Relaxed structures: SrHfMn2Ga10

Biaxial strain was applied to SrHfMn2Ga10 in the (001) plane. Positive strain is tensile. Indices refer to the conventional cell of the ordered crystal (Pmmm). On the tetragonal axes of the simpler crystal in which Sr and Hf aren't told apart, (001) is of the type {100}. The atoms and the rest of the lattice relaxed, so that the only stress is the imposed one.

SrHfMn2Ga10 (Pmmm), -1.2% biaxial strain in the (001) plane, relaxed in LDA (GPAW):
{"group": "Pmmm", "cell": {"a": 4.086, "b": 6.647, "c": 8.351}, "sites": [["Ga", "2o", 0.5, 0.3129, 0], ["Ga", "2p", 0.5, 0.305, 0.5], ["Ga", "2s", 0.5, 0, 0.2642], ["Ga", "4u", 0, 0.3102, 0.2536], ["Hf", "1c", 0, 0, 0.5], ["Mn", "1e", 0, 0.5, 0], ["Mn", "1g", 0, 0.5, 0.5], ["Sr", "1a", 0, 0, 0]]}

SrHfMn2Ga10 (Pmmm), +1.2% biaxial strain in the (001) plane, relaxed in LDA (GPAW):
{"group": "Pmmm", "cell": {"a": 4.185, "b": 6.809, "c": 8.237}, "sites": [["Ga", "2o", 0.5, 0.3162, 0], ["Ga", "2p", 0.5, 0.3083, 0.5], ["Ga", "2s", 0.5, 0, 0.266], ["Ga", "4u", 0, 0.3108, 0.2537], ["Hf", "1c", 0, 0, 0.5], ["Mn", "1e", 0, 0.5, 0], ["Mn", "1g", 0, 0.5, 0.5], ["Sr", "1a", 0, 0, 0]]}

SrHfMn2Ga10 (Pmmm), +2.4% biaxial strain in the (001) plane, relaxed in LDA (GPAW):
{"group": "Pmmm", "cell": {"a": 4.235, "b": 6.889, "c": 8.175}, "sites": [["Ga", "2o", 0.5, 0.318, 0], ["Ga", "2p", 0.5, 0.3101, 0.5], ["Ga", "2s", 0.5, 0, 0.2671], ["Ga", "4u", 0, 0.3108, 0.2539], ["Hf", "1c", 0, 0, 0.5], ["Mn", "1e", 0, 0.5, 0], ["Mn", "1g", 0, 0.5, 0.5], ["Sr", "1a", 0, 0, 0]]}

SrHfMn2Ga10 (Pmmm), +2.4% biaxial strain in the (001) plane, other dimensions held, relaxed in LDA (GPAW):
{"group": "Pmmm", "cell": {"a": 4.235, "b": 6.889, "c": 8.296}, "sites": [["Ga", "2o", 0.5, 0.3182, 0], ["Ga", "2p", 0.5, 0.3098, 0.5], ["Ga", "2s", 0.5, 0, 0.2681], ["Ga", "4u", 0, 0.3122, 0.2541], ["Hf", "1c", 0, 0, 0.5], ["Mn", "1e", 0, 0.5, 0], ["Mn", "1g", 0, 0.5, 0.5], ["Sr", "1a", 0, 0, 0]]}
